Relaxed structures: NbMo4

Films of NbMo4 were cut with (100), (110) or (101) faces. Each has the bulk's composition, and bare surfaces. Indices refer to the conventional cell of the ordered crystal (I4/m). On the cubic axes of the simpler crystal in which Nb and Mo aren't told apart, (100) is of the type {210}, (110) is of the type {310} and (101) is of the type {521}. The in-plane lattice was held at the bulk's, and all atoms relaxed.

The (110) surface of NbMo4 (I4/m), 15.0 Å film, relaxed in r2SCAN:
15
Lattice="5.2703 -0.0016 0 -0.9566 3.0295 0 0 0 27.0007" pbc="T T F"
Mo 0.667 1.876 6.648
Mo 2.792 0.882 7.471
Nb 4.311 3.027 8.443
Mo 1.451 2.124 9.52
Mo 3.826 1.208 10.5
Mo 0.971 0.306 11.477
Mo 2.38 2.417 12.488
Nb -0.478 1.515 13.5
Mo 1.933 0.61 14.512
Mo 3.343 2.721 15.524
Mo 0.487 1.82 16.5
Mo 2.862 0.904 17.481
Nb 0.002 0.001 18.558
Mo 1.522 2.146 19.53
Mo 3.647 1.152 20.352

The (110) surface of NbMo4 (I4/m), 15.0 Å film, relaxed in PBEsol:
15
Lattice="5.233 -0.0014 0 -0.9498 3.0078 0 0 0 27.0007" pbc="T T F"
Mo 0.644 1.857 6.703
Mo 2.778 0.877 7.512
Nb 4.275 3.004 8.486
Mo 1.436 2.107 9.546
Mo 3.799 1.2 10.52
Mo 0.963 0.304 11.497
Mo 2.366 2.401 12.494
Nb -0.475 1.504 13.5
Mo 1.917 0.605 14.507
Mo 3.32 2.702 15.503
Mo 0.484 1.807 16.481
Mo 2.847 0.899 17.455
Nb 0.008 0.003 18.515
Mo 1.505 2.129 19.489
Mo 3.639 1.149 20.297

The (101) surface of NbMo4 (I4/m), 8.6 Å film, relaxed in r2SCAN:
15
Lattice="5.2703 -0.0005 0 -0.4783 5.2486 0 0 0 21.0579" pbc="T T F"
Mo 0.994 1.951 6.7
Mo 3.221 0.823 7.218
Nb -0.06 4.807 7.598
Mo 2.375 3.596 8.187
Mo 4.798 2.331 8.744
Mo 1.953 1.139 9.4
Mo 3.839 5.171 9.95
Nb 0.955 3.939 10.529
Mo 3.342 2.708 11.108
Mo 0.436 1.491 11.658
Mo 2.861 0.299 12.314
Mo 4.806 4.283 12.871
Nb 1.971 3.072 13.46
Mo 4.439 1.807 13.84
Mo 1.395 0.679 14.358

The (101) surface of NbMo4 (I4/m), 8.6 Å film, relaxed in PBEsol:
15
Lattice="5.233 -0.0004 0 -0.4749 5.2114 0 0 0 21.0579" pbc="T T F"
Mo 0.99 1.941 6.733
Mo 3.21 0.816 7.236
Nb -0.061 4.773 7.617
Mo 2.36 3.572 8.203
Mo 4.763 2.32 8.766
Mo 1.932 1.129 9.406
Mo 3.81 5.134 9.953
Nb 0.949 3.912 10.529
Mo 3.32 2.689 11.105
Mo 0.44 1.483 11.652
Mo 2.842 0.292 12.292
Mo 4.771 4.251 12.855
Nb 1.958 3.051 13.441
Mo 4.395 1.795 13.822
Mo 1.383 0.671 14.325
